Relaxed structures: Pb2BO3Br

In Pb2BO3Br, every Pb atom was replaced by Ge or Sn. Each began in the structure of Pb2BO3Br, and the atoms and the lattice relaxed within its symmetry.

Pb2BO3Br (P321), relaxed in TPSS (VASP):
{"group": "P321", "cell": {"a": 5.027, "c": 6.784}, "sites": [["B", "1a", 0, 0, 0], ["Br", "1b", 0, 0, 0.5], ["O", "3e", 0, 0.7237, 0], ["Pb", "2d", "1/3", "2/3", 0.21]]}

Pb2BO3Br (P321), relaxed in mBEEF (VASP):
{"group": "P321", "cell": {"a": 5.024, "c": 6.917}, "sites": [["B", "1a", 0, 0, 0], ["Br", "1b", 0, 0, 0.5], ["O", "3e", 0, 0.726, 0], ["Pb", "2d", "1/3", "2/3", 0.2048]]}

Ge2BO3Br (P321), relaxed in PBEsol (VASP):
{"group": "P321", "cell": {"a": 4.649, "c": 6.121}, "sites": [["B", "1a", 0, 0, 0], ["Br", "1b", 0, 0, 0.5], ["Ge", "2d", "1/3", "2/3", 0.2019], ["O", "3e", 0, 0.7014, 0]]}

Ge2BO3Br (P321), relaxed in TPSS (VASP):
{"group": "P321", "cell": {"a": 4.695, "c": 6.277}, "sites": [["B", "1a", 0, 0, 0], ["Br", "1b", 0, 0, 0.5], ["Ge", "2d", "1/3", "2/3", 0.1984], ["O", "3e", 0, 0.7035, 0]]}

Sn2BO3Br (P321), relaxed in TPSS (VASP):
{"group": "P321", "cell": {"a": 4.904, "c": 6.616}, "sites": [["B", "1a", 0, 0, 0], ["Br", "1b", 0, 0, 0.5], ["O", "3e", 0, 0.7161, 0], ["Sn", "2d", "1/3", "2/3", 0.2084]]}

Sn2BO3Br (P321), relaxed in mBEEF (VASP):
{"group": "P321", "cell": {"a": 4.889, "c": 6.775}, "sites": [["B", "1a", 0, 0, 0], ["Br", "1b", 0, 0, 0.5], ["O", "3e", 0, 0.7181, 0], ["Sn", "2d", "1/3", "2/3", 0.2015]]}

Sn2BO3Br (P321), held on the lattice of Pb2BO3Br, relaxed in TPSS (VASP):
{"group": "P321", "cell": {"a": 5.027, "c": 6.785}, "sites": [["B", "1a", 0, 0, 0], ["Br", "1b", 0, 0, 0.5], ["O", "3e", 0, 0.7217, 0], ["Sn", "2d", "1/3", "2/3", 0.1978]]}

Sn2BO3Br (P321), held on the lattice of Pb2BO3Br, relaxed in mBEEF (VASP):
{"group": "P321", "cell": {"a": 5.024, "c": 6.917}, "sites": [["B", "1a", 0, 0, 0], ["Br", "1b", 0, 0, 0.5], ["O", "3e", 0, 0.7239, 0], ["Sn", "2d", "1/3", "2/3", 0.1939]]}
